Relaxed structures: Nb2CN

Biaxial strain was applied to Nb2CN in the (10-10) plane. Positive strain is tensile. Indices refer to the conventional cell of the ordered crystal (R-3m). On the cubic axes of the simpler crystal in which C and N aren't told apart, (10-10) is of the type {211}. The atoms and the rest of the lattice relaxed, so that the only stress is the imposed one.

Nb2CN (R-3m), -1.5% biaxial strain in the (10-10) plane, relaxed in PBEsol (VASP):
{"group": "C2/m", "cell": {"a": 5.478, "b": 3.081, "c": 5.344, "beta": 109.61}, "sites": [["C", "2d", 0, 0.5, 0.5], ["N", "2a", 0, 0, 0], ["Nb", "4i", 0.2451, 0, 0.7338]]}

Nb2CN (R-3m), -0.75% biaxial strain in the (10-10) plane, relaxed in PBEsol (VASP):
{"group": "C2/m", "cell": {"a": 5.448, "b": 3.105, "c": 5.382, "beta": 109.54}, "sites": [["C", "2d", 0, 0.5, 0.5], ["N", "2a", 0, 0, 0], ["Nb", "4i", 0.2446, 0, 0.7331]]}

Nb2CN (R-3m), +0.75% biaxial strain in the (10-10) plane, relaxed in PBEsol (VASP):
{"group": "C2/m", "cell": {"a": 5.39, "b": 3.152, "c": 5.458, "beta": 109.37}, "sites": [["C", "2d", 0, 0.5, 0.5], ["N", "2a", 0, 0, 0], ["Nb", "4i", 0.2436, 0, 0.7319]]}

Nb2CN (R-3m), +1.5% biaxial strain in the (10-10) plane, relaxed in PBEsol (VASP):
{"group": "C2/m", "cell": {"a": 5.363, "b": 3.175, "c": 5.495, "beta": 109.26}, "sites": [["C", "2d", 0, 0.5, 0.5], ["N", "2a", 0, 0, 0], ["Nb", "4i", 0.243, 0, 0.7313]]}

Nb2CN (R-3m), +1.5% biaxial strain in the (10-10) plane, other dimensions held, relaxed in PBEsol (VASP):
{"group": "C2/m", "cell": {"a": 5.418, "b": 3.175, "c": 5.493, "beta": 109.2}, "sites": [["C", "2d", 0, 0.5, 0.5], ["N", "2a", 0, 0, 0], ["Nb", "4i", 0.2427, 0, 0.7309]]}
